Relaxed structures: MgZnSn2O6

One point defect at a time was put into MgZnSn2O6: O vacancy (site 1 of 2); Zn vacancy; H interstitial. The perfect cell has 40 atoms. Its lattice was held, and the atoms relaxed.

A neutral O vacancy (site 1 of 2) in MgZnSn2O6 (R3), 40-atom cell, relaxed in PBEsol (VASP):
39
Lattice="-5.2934 3.0562 -4.6989 5.2934 3.0562 -4.6989 0 -6.1123 -4.6989" pbc="T T T"
Sn -0.01 -0.048 -12.001
O 1.597 0.045 -10.577
O -0.812 1.368 -10.587
O -0.765 -1.363 -10.533
Zn -2.637 -1.505 -9.839
Zn 2.642 -1.522 -9.847
Zn -0.016 3.059 -9.734
Mg 0.013 0.002 -9.071
O -1.656 3.07 -8.288
O -1.833 -2.931 -8.197
O 3.464 -2.896 -8.199
O -4.241 -1.566 -8.186
O 1.055 -1.544 -8.201
O -1.832 -0.118 -8.164
O 3.438 -0.115 -8.208
O 0.821 1.679 -8.245
O 0.723 4.368 -8.12
Sn -2.642 1.571 -7.365
Sn 2.64 1.563 -7.372
Sn 0.008 -3.047 -7.33
Sn -2.652 -1.511 -6.802
Sn 2.666 -1.508 -6.817
Sn -0.115 2.891 -6.636
O -0.74 -4.434 -5.872
O 1.585 -2.995 -5.869
O -0.824 -1.696 -5.879
O -3.318 0.202 -5.86
O 1.859 0.16 -5.915
O 4.237 1.567 -5.908
O -3.451 2.872 -5.851
O 1.874 2.895 -5.907
Zn 0.085 -0.111 -5.033
Mg 0 -3.095 -4.356
Mg 2.647 1.571 -4.414
Mg -2.782 1.524 -4.263
O -1.561 0.029 -3.551
O 0.802 -1.395 -3.486
O 0.792 1.387 -3.506
Sn 0.003 0.008 -2.081

A neutral H interstitial in MgZnSn2O6 (R3), 40-atom cell, relaxed in PBEsol (VASP):
41
Lattice="-5.2934 3.0562 -4.6989 5.2934 3.0562 -4.6989 0 -6.1123 -4.6989" pbc="T T T"
Sn 0.01 0.02 -12.001
O -0.748 -1.365 -10.531
O 1.585 0.04 -10.534
O -0.81 1.354 -10.532
Zn -2.632 -1.545 -9.807
Zn 2.631 -1.53 -9.789
Zn 0.014 3.044 -9.793
Mg 0.013 0.005 -9.048
O -1.844 -2.897 -8.168
O 3.469 -2.918 -8.176
O -4.229 -1.523 -8.169
O 1.07 -1.525 -8.176
O 0.813 4.462 -8.163
O 3.459 -0.153 -8.144
O -1.788 -0.131 -8.099
O 0.803 1.658 -8.119
O -1.579 3.056 -8.146
Sn 0.014 -3.048 -7.341
Sn 2.664 1.515 -7.307
Sn -2.539 1.522 -7.208
Sn 2.663 -1.553 -6.774
Sn -2.64 -1.538 -6.763
Sn 0.048 3.11 -6.767
O -0.787 -4.418 -5.856
O 1.587 -3.048 -5.857
O 4.264 1.538 -5.887
O -3.486 2.86 -5.856
O -0.803 -1.71 -5.832
O -3.374 0.144 -5.818
O -1.059 1.691 -5.758
O 1.859 2.853 -5.837
O 1.848 0.051 -5.739
Zn -0.149 0.081 -5.277
Mg -0.022 -3.135 -4.393
H 1.345 -0.989 -4.377
Mg -2.651 1.538 -4.285
Mg 2.662 1.524 -4.329
O 0.955 -1.462 -3.569
O -1.554 -0.031 -3.492
O 0.804 1.361 -3.467
Sn -0.012 0.046 -2.053
